Magnetic moments of HfFe4Si2 (P42/mnm)

The starting structure is that of ScFe4Si2 (P42/mnm), with Sc replaced by Hf.

Method
VASP relaxed the atoms and the lattice in PBE, with PBE PAW potentials (Si, Fe_pv, Hf_pv), a 520 eV cutoff, Gaussian smearing of 0.1 eV and 4×4×7 k-points along the computed cell's own vectors. The spins are collinear and spin–orbit coupling is left out, so no moment has an orbital part. An atom's moment is the part within a sphere round it, so the atoms' moments needn't add up to the cell's. In a test, such moments on V to Ni lay typically 0.2 to 0.4 μB from measured ordered moments. In a test, a search of spin orders like the one below ended with antiparallel spins for three in four known antiferromagnets, and with parallel ones for seven in eight ferromagnets.

Computing times, on virtual CPUs of a shared Intel Xeon server
Method | k-points | Work | Runs | Total CPU time
PBE (VASP) | 4×4×7 | 1 cell of 14 atoms, relaxed | 5 | 5.4 h
A total includes any relaxation, mostly from another method's geometry, and further runs for band edges, spin states, other properties or references, whose cells and meshes can differ.

The PBE formation energy is against the pure elements, each relaxed by the same method, and has no fitted corrections. In a test on known compounds, such values lay typically 0.05 eV per atom from measured enthalpies, and over 0.18 in one case of ten. It doesn't show whether the crystal is stable against other compounds.

Structure
The crystal is tetragonal (P42/mnm). Its 14-atom cell in extended XYZ format, in Å:
14
Lattice="6.8792 0 0 0 6.8792 0 0 0 3.71" pbc="T T T"
Si 4.935 4.935 1.855
Si 1.945 1.945 1.855
Si 1.495 5.384 0
Si 5.384 1.495 0
Fe 4.045 1.025 1.855
Fe 2.834 5.854 1.855
Fe 0.606 2.414 0
Fe 6.273 4.465 0
Fe 1.025 4.045 1.855
Fe 5.854 2.834 1.855
Fe 2.414 0.606 0
Fe 4.465 6.273 0
Hf 3.44 3.44 0
Hf 0 0 1.855

Spin moments in μB, in the same order of atoms:
PBE: −0.04 −0.04 −0.04 −0.04 0.94 0.94 0.94 0.94 0.94 0.94 0.94 0.94 −0.15 −0.15

Results
Net spin moment of the 14-atom cell: PBE gives 6.81 μB
Formation energy: PBE gives −0.489 eV/atom
Volume: PBE gives 12.54 Å³ per atom

In PBE the state given has parallel spins, and no gap or one of under 0.1 eV. Its spins started with sizes of 3 μB on Fe. The crystal was first relaxed from a start with parallel spins, and two other patterns of signs were then tried at that geometry. The first state is the one given. The nearest other had antiparallel spins that cancel, and lay 24 meV per atom of Fe above it. An order that wasn't tried may lie lower. The relaxation kept the symmetry of the atoms and their starting spins. Any distortions of under 0.02 Å were then averaged out.